Orthorhombic Sr2HfNbO6 from first principles

This crystal was built from Sr2HfTiO6 (Pmm2; itself made from BaTiO3 by substitution) by replacing Ti by Nb.

How was it computed?
Structure relaxed by r2SCAN in the program VASP. Relaxed separately: the machine-learned potential MACE-MPA-0.

Computing times, on virtual CPUs of a shared Intel Xeon server
Method | k-points | One run
r2SCAN (VASP) | 8×4×7 | 6.5 min on 1 CPU
LAK (VASP) | 8×4×7 | 9.2 min on 1 CPU
MACE-MPA-0 | n/a | under 1 s on 1 CPU
One run is the wall time to compute the 10-atom cell from scratch, at fixed geometry with those k-points, plus any analysis of its bands, orbitals and charges, which differs between methods.

To within 0.02 Å, the relaxed crystal has the higher symmetry P4/mmm. A machine-learned potential finds that this structure, once disturbed, distorts and gains at least 22 meV per atom. In a test of crystals so near a higher symmetry, about one in twenty had stopped over 1 meV per atom short of its minimum. The density of states is a broadened average over interpolated bands, and can be 20% or more from the value at the Fermi level itself.

Where are the atoms?
The crystal is orthorhombic (Pmmm). Its primitive cell in extended XYZ format, in Å:
10
Lattice="4.0703 0 0 0 8.1624 0 0 0 4.0679" pbc="T T T"
O 2.035 0 3.775
O 0 2.021 3.775
O 0 0 1.741
O 2.035 4.081 3.775
O 0 6.141 3.775
O 0 4.081 1.741
Nb 0 0 3.775
Sr 2.035 2.029 1.741
Sr 2.035 6.133 1.741
Hf 0 4.081 3.775

What is known of its stability?
At 0 K, MACE-MPA-0 finds it unstable, with imaginary vibration at the zone centre (down to 44i cm⁻¹).

What does the calculation predict?
Property | Method and value
Formation energy (eV/atom) | r2SCAN gives −3.408, MACE-MPA-0 gives −3.200
Volume per atom (Å³) | r2SCAN gives 13.51, MACE-MPA-0 gives 13.93
Bulk modulus (GPa) | MACE-MPA-0 gives 162
Density of states at E_F (states/eV per atom) | r2SCAN gives 0.24

It has no band gap in r2SCAN, and the states at the Fermi level are mainly Nb d.